Computed properties of Ti2CoPtSi2 (P21/m)

The starting structure is that of TiPtSi (Pnma), with 1/2 of the Pt replaced by Co in one ordered arrangement.

The geometry is from PBEsol (VASP, 450 eV cutoff) under symmetry constraints. Values from the machine-learned potential SevenNet-0 follow a separate relaxation.

Computing times, on virtual CPUs of a shared server
Method | k-points | One run
PBEsol (VASP) | 5×8×4 | 3.7 min on 2 CPUs
SevenNet-0 | n/a | under 1 s on 1 CPU
One run is the wall time to compute the 12-atom cell from scratch, at fixed geometry with those k-points, plus any analysis of its bands, orbitals and charges, which differs between methods.

The density of states is a broadened average over interpolated bands, and can be 20% or more from the value at the Fermi level itself. The properties listed below are for a state with no moment on Co. The k-mesh alone can make changes of about 3% in the density of states, so its trend here is hardly resolved.

data_Ti2CoPtSi2
_symmetry_space_group_name_H-M 'P21/m'
_symmetry_Int_Tables_number 11
_cell_length_a 6.186
_cell_length_b 3.713
_cell_length_c 7.091
_cell_angle_alpha 90
_cell_angle_beta 90.85
_cell_angle_gamma 90
loop_
_atom_site_label
_atom_site_fract_x
_atom_site_fract_y
_atom_site_fract_z
Si1 0.2582 0.25 0.6401
Si2 0.2225 0.75 0.1057
Ti1 0.0256 0.25 0.3107
Ti2 0.519 0.25 0.1716
Co1 0.1425 0.25 0.9421
Pt1 0.6547 0.25 0.5658

At 0 K, SevenNet-0 finds no imaginary vibration in a supercell of 48 atoms.

Property | Method and value
Formation energy (eV/atom) | PBEsol gives −0.984, SevenNet-0 gives −0.953
Volume per atom (Å³) | PBEsol gives 13.57, SevenNet-0 gives 14.00
Bulk modulus (GPa) | SevenNet-0 gives 180
Density of states within 0.4 eV of E_F (states/eV per atom) | PBEsol gives 0.66

It has no band gap in PBEsol, and the states at the Fermi level are mainly Ti d and Co d.